Relaxed structures: Ta4Ir5Zn

Films of Ta4Ir5Zn were cut with (110) or (101) faces. Each has the bulk's composition, and bare surfaces. Indices refer to the conventional cell of the ordered crystal (P4/mmm). On the tetragonal axes of the simpler crystal in which Zn and Ta aren't told apart, (110) is of the type {110} and (101) is of the type {501}. The in-plane lattice was held at the bulk's, and all atoms relaxed.

The (110) surface of Ta4Ir5Zn (P4/mmm), 8.1 Å film, relaxed in r2SCAN:
40
Lattice="18.336 0 0 0 4.1015 0 0 0 19.1108" pbc="T T F"
Zn 9.168 2.051 6.169
Ta 2.254 2.051 6.25
Ta 16.082 2.051 6.25
Ta 5.897 2.051 6.435
Ta 12.439 2.051 6.435
Ir 0 0 6.631
Ir 3.734 0 6.595
Ir 7.452 0 6.563
Ir 10.884 0 6.563
Ir 14.602 0 6.595
Ta 1.81 0 8.401
Ta 16.526 0 8.401
Ta 5.624 0 8.534
Zn 9.168 0 8.538
Ta 12.712 0 8.534
Ir 7.408 2.051 8.548
Ir 10.928 2.051 8.548
Ir 0 2.051 8.594
Ir 3.567 2.051 8.553
Ir 14.769 2.051 8.553
Ir 0 0 10.517
Ir 3.567 0 10.558
Ir 7.408 0 10.563
Ir 10.928 0 10.563
Ir 14.769 0 10.558
Ta 5.624 2.051 10.577
Zn 9.168 2.051 10.573
Ta 12.712 2.051 10.577
Ta 1.81 2.051 10.709
Ta 16.526 2.051 10.709
Ir 0 2.051 12.48
Ir 3.734 2.051 12.515
Ir 7.452 2.051 12.547
Ir 10.884 2.051 12.547
Ir 14.602 2.051 12.515
Ta 5.897 0 12.676
Ta 12.439 0 12.676
Ta 2.254 0 12.86
Zn 9.168 0 12.942
Ta 16.082 0 12.86

The (110) surface of Ta4Ir5Zn (P4/mmm), 8.1 Å film, relaxed in PBEsol:
40
Lattice="18.3357 0 0 0 4.0739 0 0 0 19.1108" pbc="T T F"
Zn 9.168 2.037 6.137
Ta 5.922 2.037 6.44
Ta 12.414 2.037 6.44
Ta 2.072 2.037 6.52
Ta 16.264 2.037 6.52
Ir 7.499 0 6.551
Ir 10.836 0 6.551
Ir 0 0 6.651
Ir 3.732 0 6.654
Ir 14.604 0 6.654
Ta 1.871 0 8.548
Ta 5.701 0 8.509
Zn 9.168 0 8.536
Ta 12.635 0 8.509
Ta 16.465 0 8.548
Ir 0 2.037 8.526
Ir 7.488 2.037 8.531
Ir 10.848 2.037 8.531
Ir 3.798 2.037 8.579
Ir 14.537 2.037 8.579
Ir 3.798 0 10.532
Ir 14.537 0 10.532
Ir 0 0 10.584
Ir 7.488 0 10.58
Ir 10.848 0 10.58
Ta 1.871 2.037 10.563
Ta 5.701 2.037 10.602
Zn 9.168 2.037 10.575
Ta 12.635 2.037 10.602
Ta 16.465 2.037 10.563
Ir 0 2.037 12.459
Ir 3.732 2.037 12.456
Ir 14.604 2.037 12.456
Ta 2.072 0 12.591
Ta 16.264 0 12.591
Ir 7.499 2.037 12.56
Ir 10.836 2.037 12.56
Ta 5.922 0 12.671
Ta 12.414 0 12.671
Zn 9.168 0 12.974

The (101) surface of Ta4Ir5Zn (P4/mmm), 11.4 Å film, relaxed in r2SCAN:
40
Lattice="18.5639 0 0 0 2.9002 0 0 0 23.8649" pbc="T T F"
Ta 1.764 0 6.664
Ir 11.193 1.45 6.704
Ta 5.64 0 7.335
Ir 14.433 1.45 7.276
Zn 9.186 0 7.563
Ir 18.286 1.45 7.598
Ir 3.515 1.45 8.109
Ta 12.508 0 8.301
Ta 16.185 0 8.477
Ir 7.319 1.45 8.689
Ta 1.297 0 9.239
Ir 10.592 1.45 9.483
Ta 5.196 0 9.928
Ir 14.419 1.45 10.098
Ir 17.574 1.45 10.396
Zn 8.608 0 10.505
Ir 2.991 1.45 10.948
Ta 12.161 0 11.227
Ir 6.746 1.45 11.655
Ta 15.883 0 11.906
Ta 0.893 0 11.959
Ir 10.029 1.45 12.21
Ta 4.615 0 12.638
Ir 13.785 1.45 12.916
Zn 8.168 0 13.36
Ir 17.765 1.45 13.469
Ir 2.356 1.45 13.767
Ta 11.579 0 13.937
Ir 6.183 1.45 14.382
Ta 15.479 0 14.626
Ir 9.456 1.45 15.176
Ta 0.59 0 15.388
Ta 4.267 0 15.563
Ir 13.26 1.45 15.756
Zn 7.589 0 16.302
Ir 17.054 1.45 16.267
Ta 11.136 0 16.53
Ir 2.342 1.45 16.589
Ta 15.011 0 17.201
Ir 5.583 1.45 17.161

The (101) surface of Ta4Ir5Zn (P4/mmm), 11.4 Å film, relaxed in PBEsol:
40
Lattice="18.5606 0 0 0 2.8807 0 0 0 23.8649" pbc="T T F"
Ta 1.765 0 6.68
Ir 11.172 1.44 6.738
Ta 5.615 0 7.339
Ir 14.419 1.44 7.283
Zn 9.16 0 7.589
Ir 18.294 1.44 7.617
Ir 3.505 1.44 8.148
Ta 12.512 0 8.341
Ta 16.182 0 8.481
Ir 7.291 1.44 8.722
Ta 1.3 0 9.266
Ir 10.573 1.44 9.492
Ta 5.179 0 9.948
Ir 14.407 1.44 10.092
Ir 17.589 1.44 10.392
Zn 8.603 0 10.514
Ir 2.985 1.44 10.967
Ta 12.161 0 11.22
Ir 6.74 1.44 11.657
Ta 15.888 0 11.891
Ta 0.884 0 11.974
Ir 10.032 1.44 12.208
Ta 4.611 0 12.645
Ir 13.788 1.44 12.898
Zn 8.17 0 13.351
Ir 17.743 1.44 13.473
Ir 2.366 1.44 13.773
Ta 11.594 0 13.917
Ir 6.199 1.44 14.373
Ta 15.472 0 14.599
Ir 9.481 1.44 15.142
Ta 0.591 0 15.384
Ta 4.261 0 15.524
Ir 13.267 1.44 15.717
Ir 17.039 1.44 16.248
Zn 7.612 0 16.276
Ta 11.157 0 16.526
Ir 2.353 1.44 16.582
Ir 5.601 1.44 17.127
Ta 15.008 0 17.185
